Mo4Co2CuNi (Pmm2)

This crystal was modelled from Mo2CoNi (Pmm2) by making a 1 + 1 superlattice of Ni and Cu (001) planes (on the ordered crystal's own axes).

Method
Structure relaxed by r2SCAN in our DFT code. Also run on that structure: the hybrid HSE06 (our DFT code). Relaxed separately: PBEsol (our DFT code) and the machine-learned potential PET-OMat-S.

Computing times, on virtual CPUs of a shared AMD EPYC server
Method | k-points | One run
r2SCAN (our DFT code) | 16×10×5 | 2.9 min on 1 CPU
r2SCAN (VASP) | 16×10×5 | not given
PBEsol (our DFT code) | 16×10×5 | 1.7 min on 1 CPU
TM (VASP) | 16×10×5 | not given
r2SCAN+rVV10 (our DFT code) | 16×10×5 | 2.2 min on 1 CPU
HSE06 (our DFT code) | 15×10×5 | 1.8 min on 12 CPUs
PET-OMat-S | n/a | under 1 s on 1 CPU
One run is the wall time to compute the 8-atom cell from scratch, at fixed geometry with those k-points, plus any analysis of its bands, orbitals and charges, which differs between methods.

A machine-learned potential finds that this structure, once disturbed, distorts and gains at least 6 meV per atom. The properties listed below are for a state with no moment on Co or Ni. HSE06 tends to make a metal's bands too wide and its moments too large, so a GGA is often nearer to measurement. The density of states is a broadened average over interpolated bands, and can be 20% or more from the value at the Fermi level itself.

Structure
data_Mo4Co2CuNi
_symmetry_space_group_name_H-M 'Pmm2'
_symmetry_Int_Tables_number 25
_cell_length_a 2.62
_cell_length_b 4.255
_cell_length_c 9.263
_cell_angle_alpha 90
_cell_angle_beta 90
_cell_angle_gamma 90
loop_
_atom_site_label
_atom_site_fract_x
_atom_site_fract_y
_atom_site_fract_z
Co1 0.5 0 0.2606
Co2 0.5 0 0.7607
Cu1 0.5 0.5 0.419
Ni1 0.5 0.5 0.9201
Mo1 0 0 0.5038
Mo2 0 0 0.998
Mo3 0 0.5 0.174
Mo4 0 0.5 0.6803

Stability
At 0 K, PBEsol finds almost no stiffness against one strain. In r2SCAN it is unstable against its elements.

Properties
Method | Formation energy (eV/atom) | Volume per atom (Å³) | Density of states within 0.4 eV of E_F (states/eV per atom)
r2SCAN | 0.157 | 12.91 | 0.78
HSE06 | n/a | n/a | 0.57
PBEsol | 0.046 | 12.73 | 0.83
PET-OMat-S | 0.077 | 13.15 | n/a

It has no band gap in r2SCAN, and the states at the Fermi level are mainly Mo d and Co d. It has none in HSE06 either. The force field EAM has no result, as it relaxes the crystal to another structure.